Trigonal IrNi8Cu from first principles

IrNi8Cu was built from IrCo8Cu (P3m1; itself made from Co by substitution) by replacing Co by Ni.

How was it computed?
We optimised the atoms and lattice with plane-wave PBEsol in VASP, keeping the symmetry. For comparison we relaxed it with the machine-learned potential PET-OMat-S.

Computing times, on virtual CPUs of a shared server
Method | k-points | One run
PBEsol (VASP) | 14×14×2 | 5.3 min on 16 CPUs
PET-OMat-S | n/a | under 1 s on 1 CPU
One run is the wall time to compute the 10-atom cell from scratch, at fixed geometry with those k-points, plus any analysis of its bands, orbitals and charges, which differs between methods.

The density of states is a broadened average over interpolated bands, and can be 20% or more from the value at the Fermi level itself. The spins were started parallel, and another order may lie lower.

Where are the atoms?
Trigonal, P3m1 (No. 156), with a = 2.526 Å, c = 20.089 Å
Ni 1c (2/3, 1/3, 0.1529), 1b (1/3, 2/3, 0.2502), 1c (2/3, 1/3, 0.3476), 1b (1/3, 2/3, 0.4450), 1c (2/3, 1/3, 0.5432), 1c (2/3, 1/3, 0.7554), 1b (1/3, 2/3, 0.8537), 1c (2/3, 1/3, 0.9509)
Cu 1b (1/3, 2/3, 0.0519)
Ir 1b (1/3, 2/3, 0.6492)

What does the calculation predict?
Formation energy (eV/atom): PBEsol gives 0.084, PET-OMat-S gives 0.072
Spin moment per atom (μB): PBEsol gives 0.50
Volume per atom (Å³): PBEsol gives 11.10, PET-OMat-S gives 11.49
Bulk modulus (GPa): PET-OMat-S gives 207
Density of states at E_F (states/eV per atom): PBEsol gives 1.84

It has no band gap in PBEsol, and the states at the Fermi level are mainly Ni d. In Quantum ESPRESSO, PBEsol gives a spin moment per atom of 0.57 μB.

What is known of its stability?
At 0 K, PET-OMat-S finds no imaginary vibration at the zone centre. In PBEsol it is unstable against its elements.